Relaxed structures: YSc4N5

In YSc4N5, one N atom in 15 (site 2 of 3) was replaced by C or Si. All runs used one cell of 30 atoms, in which the atoms and the lattice relaxed.

C substituting for N (site 2 of 3) in YSc4N5 (R-3m), 1 in 15, spin-polarized, relaxed in PBEsol (Quantum ESPRESSO):
{"group": "C2/m", "cell": {"a": 5.587, "b": 9.676, "c": 13.272, "beta": 98.09}, "sites": [["C", "2d", 0, 0.5, 0.5], ["N", "4h", 0, 0.1667, 0.5], ["N", "4i", 0.1006, 0, 0.3038], ["N", "4i", 0.2033, 0.5, 0.11], ["N", "8j", 0.1017, 0.3329, 0.3037], ["N", "8j", 0.2034, 0.1666, 0.11], ["Sc", "4i", 0.0972, 0.5, 0.792], ["Sc", "4i", 0.1954, 0, 0.5981], ["Sc", "8j", 0.0975, 0.1667, 0.7928], ["Sc", "8j", 0.2013, 0.3314, 0.5981], ["Y", "2a", 0, 0, 0], ["Y", "4g", 0, 0.3334, 0]]}

Si substituting for N (site 2 of 3) in YSc4N5 (R-3m), 1 in 15, relaxed in PBEsol (Quantum ESPRESSO):
{"group": "C2/m", "cell": {"a": 5.655, "b": 9.796, "c": 13.403, "beta": 98.09}, "sites": [["N", "4h", 0, 0.1669, 0.5], ["N", "4i", 0.0996, 0, 0.2996], ["N", "4i", 0.2031, 0.5, 0.1084], ["N", "8j", 0.1001, 0.3332, 0.2995], ["N", "8j", 0.2027, 0.1668, 0.1085], ["Sc", "4i", 0.0978, 0.5, 0.7934], ["Sc", "4i", 0.1703, 0, 0.6056], ["Sc", "8j", 0.0992, 0.1668, 0.798], ["Sc", "8j", 0.2177, 0.3176, 0.6054], ["Si", "2d", 0, 0.5, 0.5], ["Y", "2a", 0, 0, 0], ["Y", "4g", 0, 0.3337, 0]]}
